Relaxed structures: InLiO

The amount of Mg in strained InLiO was varied, by putting it in place of one Li atom in cells of 24 and 12 atoms. In each cell the atoms and the lattice normal to the strained plane relaxed.

InLiO (P4/mmm), under -1.5% of biaxial strain in the (001) plane (on the ordered crystal's own axes), relaxed in LDA (VASP):
{"group": "P4/mmm", "cell": {"a": 2.938, "c": 4.422}, "sites": [["In", "1d", 0.5, 0.5, 0.5], ["Li", "1a", 0, 0, 0], ["O", "1c", 0.5, 0.5, 0]]}

InLiO (P4/mmm), under -1.5% of biaxial strain in the (001) plane (on the ordered crystal's own axes), relaxed in optB88-vdW (CP2K):
{"group": "P4/mmm", "cell": {"a": 2.938, "c": 4.598}, "sites": [["In", "1d", 0.5, 0.5, 0.5], ["Li", "1a", 0, 0, 0], ["O", "1c", 0.5, 0.5, 0]]}

Mg substituting for Li in InLiO (P4/mmm), under -1.5% of biaxial strain in the (001) plane (on the ordered crystal's own axes), 12.5% Mg, relaxed in PBEsol (Quantum ESPRESSO):
{"group": "I4/mmm", "cell": {"a": 8.311, "c": 9.131}, "sites": [["In", "16n", 0, 0.252, 0.2559], ["Li", "2b", 0, 0, 0.5], ["Li", "4c", 0, 0.5, 0], ["Li", "8h", 0.2499, 0.2499, 0.5], ["Mg", "2a", 0, 0, 0], ["O", "8i", 0, 0.2444, 0], ["O", "8j", 0, 0.2516, 0.5]]}

Mg substituting for Li in InLiO (P4/mmm), under -1.5% of biaxial strain in the (001) plane (on the ordered crystal's own axes), 12.5% Mg, relaxed in LDA (VASP):
{"group": "I4/mmm", "cell": {"a": 8.311, "c": 9.037}, "sites": [["In", "16n", 0, 0.2521, 0.2553], ["Li", "2b", 0, 0, 0.5], ["Li", "4c", 0, 0.5, 0], ["Li", "8h", 0.2496, 0.2496, 0.5], ["Mg", "2a", 0, 0, 0], ["O", "8i", 0, 0.2434, 0], ["O", "8j", 0, 0.2518, 0.5]]}

Mg substituting for Li in InLiO (P4/mmm), under -1.5% of biaxial strain in the (001) plane (on the ordered crystal's own axes), 25% Mg, relaxed in PBEsol (Quantum ESPRESSO):
{"group": "I4/mmm", "cell": {"a": 5.877, "c": 9.337}, "sites": [["In", "8f", 0.25, 0.25, 0.25], ["Li", "2b", 0, 0, 0.5], ["Li", "4c", 0, 0.5, 0], ["Mg", "2a", 0, 0, 0], ["O", "8h", 0.2456, 0.2456, 0]]}

Mg substituting for Li in InLiO (P4/mmm), under -1.5% of biaxial strain in the (001) plane (on the ordered crystal's own axes), 25% Mg, relaxed in LDA (VASP):
{"group": "I4/mmm", "cell": {"a": 5.877, "c": 9.233}, "sites": [["In", "8f", 0.25, 0.25, 0.25], ["Li", "2b", 0, 0, 0.5], ["Li", "4c", 0, 0.5, 0], ["Mg", "2a", 0, 0, 0], ["O", "8h", 0.2447, 0.2447, 0]]}

Mg substituting for Li in InLiO (P4/mmm), under -1.5% of biaxial strain in the (001) plane (on the ordered crystal's own axes), 25% Mg, relaxed in SCAN (VASP):
{"group": "I4/mmm", "cell": {"a": 5.877, "c": 9.379}, "sites": [["In", "8f", 0.25, 0.25, 0.25], ["Li", "2b", 0, 0, 0.5], ["Li", "4c", 0, 0.5, 0], ["Mg", "2a", 0, 0, 0], ["O", "8h", 0.2446, 0.2446, 0]]}
